Relaxed structures: ScPtNiSn

One point defect at a time was put into ScPtNiSn: Sn vacancy; Ni-on-Sn antisite; Sn-on-Pt antisite. The perfect cell has 32 atoms. Its lattice was held, and the atoms relaxed.

A neutral Sn vacancy in ScPtNiSn (F-43m), 32-atom cell, relaxed in r2SCAN:
{"group": "F-43m", "cell": {"a": 12.819}, "sites": [["Ni", "16e", 0.1255, 0.1255, 0.1255], ["Ni", "16e", 0.1296, 0.1296, 0.6296], ["Pt", "16e", 0.1256, 0.1256, 0.3744], ["Pt", "16e", 0.1275, 0.1275, 0.8725], ["Sc", "4a", 0, 0, 0], ["Sc", "4b", 0, 0, 0.5], ["Sc", "24g", 0.0042, 0.25, 0.75], ["Sn", "4c", 0.25, 0.25, 0.25], ["Sn", "24f", 0, 0, 0.25]]}

A neutral Sn vacancy in ScPtNiSn (F-43m), 32-atom cell, relaxed in PBEsol:
{"group": "F-43m", "cell": {"a": 12.746}, "sites": [["Ni", "16e", 0.1253, 0.1253, 0.1253], ["Ni", "16e", 0.133, 0.133, 0.633], ["Pt", "16e", 0.1253, 0.1253, 0.3747], ["Pt", "16e", 0.1292, 0.1292, 0.8708], ["Sc", "4a", 0, 0, 0], ["Sc", "4b", 0, 0, 0.5], ["Sc", "24g", 0.0032, 0.25, 0.75], ["Sn", "4c", 0.25, 0.25, 0.25], ["Sn", "24f", 0, 0, 0.2496]]}

A neutral Ni-on-Sn antisite in ScPtNiSn (F-43m), 32-atom cell, relaxed in r2SCAN:
32
Lattice="0 6.4095 6.4095 6.4095 0 6.4095 6.4095 6.4095 0" pbc="T T T"
Pt 4.693 4.722 1.59
Pt 1.725 1.755 1.749
Sn 6.384 6.441 3.144
Sc 3.225 0.101 3.25
Sc 6.206 3.169 3.245
Sc 3.214 6.328 3.238
Ni 3.38 3.186 3.405
Ni 7.919 8.281 4.546
Pt 1.565 4.722 4.718
Pt 7.899 4.816 4.716
Pt 4.825 7.976 4.85
Ni 4.895 4.979 4.919
Pt 4.926 1.411 4.951
Sc 3.22 3.169 6.23
Sc 9.545 3.24 6.332
Sn 6.423 3.205 6.448
Sn 3.119 6.441 6.408
Sn 9.522 6.371 6.427
Sn 6.423 9.608 6.448
Sc 6.43 6.44 6.454
Sc 6.491 12.78 6.515
Pt 4.691 4.816 7.923
Ni 11.087 7.989 7.937
Ni 4.521 8.281 7.944
Pt 8.045 8.043 8.07
Ni 8.06 11.135 8.085
Ni 8.288 4.497 8.313
Sn 6.402 6.371 9.547
Sn 9.614 9.625 9.639
Sc 12.717 9.649 9.57
Ni 7.912 7.989 11.112
Ni 11.302 11.319 11.327

A neutral Ni-on-Sn antisite in ScPtNiSn (F-43m), 32-atom cell, relaxed in PBEsol:
32
Lattice="0 6.3728 6.3728 6.3728 0 6.3728 6.3728 6.3728 0" pbc="T T T"
Pt 4.655 4.695 1.582
Pt 1.726 1.759 1.751
Sn 6.347 6.405 3.113
Sc 3.208 0.094 3.232
Sc 6.166 3.156 3.224
Sc 3.192 6.301 3.216
Ni 3.365 3.169 3.389
Ni 7.885 8.196 4.546
Pt 1.557 4.695 4.679
Pt 7.852 4.785 4.687
Pt 4.801 7.921 4.826
Pt 4.894 1.412 4.919
Ni 4.853 4.945 4.877
Sc 3.199 3.156 6.191
Sc 9.496 3.216 6.298
Sn 6.392 3.187 6.417
Sn 9.457 6.338 6.384
Sn 3.089 6.405 6.371
Sc 6.395 6.399 6.419
Sn 6.384 9.558 6.409
Sc 6.453 12.709 6.478
Pt 4.663 4.785 7.876
Ni 11.022 7.951 7.886
Ni 4.521 8.196 7.909
Pt 7.998 8.015 8.023
Ni 8.02 11.065 8.045
Ni 8.223 4.492 8.248
Sn 6.36 6.338 9.481
Sc 12.647 9.588 9.52
Sn 9.572 9.57 9.596
Ni 7.862 7.951 11.046
Ni 11.241 11.259 11.265

A neutral Sn-on-Pt antisite in ScPtNiSn (F-43m), 32-atom cell, relaxed in r2SCAN:
32
Lattice="0 6.4095 6.4095 6.4095 0 6.4095 6.4095 6.4095 0" pbc="T T T"
Sc 3.503 3.506 0.074
Sn 1.786 1.791 1.6
Pt 5.106 5.11 1.577
Sn 3.523 3.524 3.198
Sn 6.425 6.428 3.455
Ni 8.214 8.223 4.297
Pt 4.63 1.439 4.526
Pt 1.437 4.632 4.523
Ni 4.945 4.949 4.996
Pt 7.913 4.675 5.119
Pt 4.672 7.916 5.117
Sn 6.133 3.062 6.331
Sc 3.153 3.158 6.286
Sn 3.056 6.138 6.329
Sn 9.6 6.457 6.367
Sn 6.453 9.605 6.366
Sc 6.467 6.471 6.54
Pt 4.786 4.795 8.005
Ni 11.079 7.948 7.983
Pt 8.117 8.121 7.997
Ni 7.946 11.082 7.984
Ni 7.756 4.438 8.093
Ni 4.436 7.758 8.093
Sn 6.473 6.477 9.494
Sc 9.601 6.475 9.619
Sc 12.547 9.444 9.647
Sc 6.472 9.605 9.62
Sn 9.581 9.585 9.743
Sc 9.439 12.553 9.65
Ni 11.346 11.349 10.914
Ni 8.288 8.293 11.683
Sc 6.441 6.444 12.619

A neutral Sn-on-Pt antisite in ScPtNiSn (F-43m), 32-atom cell, relaxed in PBEsol:
32
Lattice="0 6.3728 6.3728 6.3728 0 6.3728 6.3728 6.3728 0" pbc="T T T"
Sc 3.468 3.473 0.063
Sn 1.772 1.775 1.596
Pt 5.065 5.07 1.556
Sn 3.499 3.504 3.181
Sn 6.384 6.388 3.431
Ni 8.16 8.163 4.347
Pt 4.596 1.434 4.503
Pt 1.429 4.601 4.503
Ni 4.915 4.919 4.977
Pt 7.859 4.638 5.073
Pt 4.634 7.863 5.076
Sn 6.097 3.035 6.298
Sc 3.144 3.148 6.262
Sn 3.032 6.099 6.3
Sn 9.537 6.409 6.33
Sn 6.404 9.542 6.331
Sc 6.439 6.443 6.496
Ni 11.023 7.879 7.941
Ni 7.874 11.028 7.944
Ni 7.72 4.435 8.034
Pt 4.783 4.784 7.964
Ni 4.432 7.727 8.033
Pt 8.081 8.085 7.954
Sn 6.452 6.457 9.446
Sc 9.544 6.431 9.564
Sc 12.486 9.388 9.59
Sc 6.426 9.547 9.564
Sc 9.386 12.49 9.589
Sn 9.543 9.547 9.677
Ni 11.294 11.296 10.866
Ni 8.222 8.224 11.554
Sc 6.409 6.413 12.551
